Ca2ScIO6 (R3)

This crystal was derived from Sr2TlIO6 (R3) by replacing Sr by Ca, then replacing Tl by Sc.

Method
The geometry is from HSE06 (our DFT code, 420 eV cutoff) under symmetry constraints. Values from r2SCAN (our DFT code) and the machine-learned potential SevenNet-0 follow a separate relaxation.

Computing times, on virtual CPUs of a shared AMD EPYC server
Method | k-points | One run
HSE06 (our DFT code) | 5×5×5 | 78 s on 2 CPUs
r2SCAN (our DFT code) | 5×5×5 | 47 s on 1 CPU
LAK (VASP) | 5×5×5 | not given
LC-ωPBE (our DFT code) | 3×3×3 | 70 s on 1 CPU
SevenNet-0 | n/a | under 1 s on 1 CPU
One run is the wall time to compute the 10-atom cell from scratch, at fixed geometry with those k-points, plus any analysis of its bands, orbitals and charges, which differs between methods. Semilocal runs correct the energies, forces and stresses of LC-ωPBE (our DFT code) for a coarse k-mesh, and a single run's time leaves them out.

Spin-orbit coupling is left out of the properties listed below, though the crystal holds I. The formation energy's elemental references include the I2 molecule.

Properties
Property | Method and value
Band gap (eV) | HSE06 gives 3.87, r2SCAN gives 2.89
Formation energy (eV/atom) | HSE06 gives −2.196, r2SCAN gives −2.386, SevenNet-0 gives −2.241
Volume per atom (Å³) | HSE06 gives 13.22, r2SCAN gives 13.20, SevenNet-0 gives 14.18
Bulk modulus (GPa) | SevenNet-0 gives 63

In HSE06 the gap is indirect. LC-ωPBE typically makes a semiconductor's gap 4.5 eV too wide. The hybrid LC-ωPBE in our DFT code disagrees on the band gap, giving 9.16 eV. PBEsol in our DFT code disagrees on the bulk modulus, giving 131 GPa.

Stability
At 0 K, HSE06 finds no imaginary vibration at the zone centre, though the hybrid LC-ωPBE in our DFT code finds it unstable against strain.

Structure
The crystal is trigonal (R3). Its primitive cell in fractional coordinates:
a, b, c = 5.715, 5.715, 5.715 Å; α, β, γ = 60.07°, 60.07°, 60.07°
O 0.182 0.6226 0.8438
O 0.6226 0.8438 0.182
O 0.8438 0.182 0.6226
O 0.3308 0.147 0.6878
O 0.147 0.6878 0.3308
O 0.6878 0.3308 0.147
Ca 0.7551 0.7551 0.7551
Ca 0.2459 0.2459 0.2459
I 0.4729 0.4729 0.4729
Sc 0.9717 0.9717 0.9717